Relaxed structures: Mg2Sn

The outermost plane of Mg on both faces of a (111) film of Mg2Sn was replaced by Ca, In or Hg. The film has 9 atoms in its cell. They relaxed, at the in-plane lattice that an earlier step gave it.

A (111) film of Mg2Sn, about 12 Å thick, relaxed in PBE (GPAW):
9
Lattice="4.8099 0 0 -2.4049 4.1655 0 0 0 22.8297" pbc="T T F"
Mg 0 0 6.783
Sn 2.405 1.388 7.378
Mg 0 2.777 8.504
Mg 2.405 1.388 10.393
Sn 0 2.777 11.415
Mg 0 0 12.436
Mg 0 2.777 14.326
Sn 0 0 15.451
Mg 2.405 1.388 16.047

A (111) film of Mg2Sn, about 12 Å thick, relaxed in PW91 (VASP):
9
Lattice="4.8099 0 0 -2.4049 4.1655 0 0 0 22.8297" pbc="T T F"
Mg 0 0 6.764
Sn 2.405 1.388 7.369
Mg 0 2.777 8.497
Mg 2.405 1.388 10.391
Sn 0 2.777 11.415
Mg 0 0 12.439
Mg 0 2.777 14.333
Sn 0 0 15.461
Mg 2.405 1.388 16.066

A (111) film of Mg2Sn, about 12 Å thick, with Ca for the outermost Mg, relaxed in PBE (GPAW):
9
Lattice="4.8099 0 0 -2.4049 4.1655 0 0 0 22.2638" pbc="T T F"
Ca 0 0 5.93
Sn 2.405 1.388 7.173
Mg 0 2.777 8.167
Mg 2.405 1.388 10.141
Sn 0 2.777 11.132
Mg 0 0 12.123
Mg 0 2.777 14.097
Sn 0 0 15.091
Ca 2.405 1.388 16.334

A (111) film of Mg2Sn, about 12 Å thick, with In for the outermost Mg, relaxed in PBE (GPAW):
9
Lattice="4.8099 0 0 -2.4049 4.1655 0 0 0 22.2638" pbc="T T F"
In 0 0 5.94
Sn 2.405 1.388 7.127
Mg 0 2.777 8.171
Mg 2.405 1.388 10.114
Sn 0 2.777 11.132
Mg 0 0 12.15
Mg 0 2.777 14.093
Sn 0 0 15.137
In 2.405 1.388 16.324

A (111) film of Mg2Sn, about 12 Å thick, with Hg for the outermost Mg, relaxed in PBE (GPAW):
9
Lattice="4.8099 0 0 -2.4049 4.1655 0 0 0 22.2638" pbc="T T F"
Hg 0 0 6.656
Sn 2.405 1.388 7.04
Mg 0 2.777 8.22
Mg 2.405 1.388 10.086
Sn 0 2.777 11.132
Mg 0 0 12.178
Mg 0 2.777 14.044
Sn 0 0 15.224
Hg 2.405 1.388 15.608

A (111) film of Mg2Sn, about 12 Å thick, with Hg for the outermost Mg, relaxed in PW91 (VASP):
9
Lattice="4.8099 0 0 -2.4049 4.1655 0 0 0 22.2638" pbc="T T F"
Hg 0 0 6.64
Sn 2.405 1.388 7.03
Mg 0 2.777 8.212
Mg 2.405 1.388 10.08
Sn 0 2.777 11.132
Mg 0 0 12.184
Mg 0 2.777 14.052
Sn 0 0 15.233
Hg 2.405 1.388 15.624
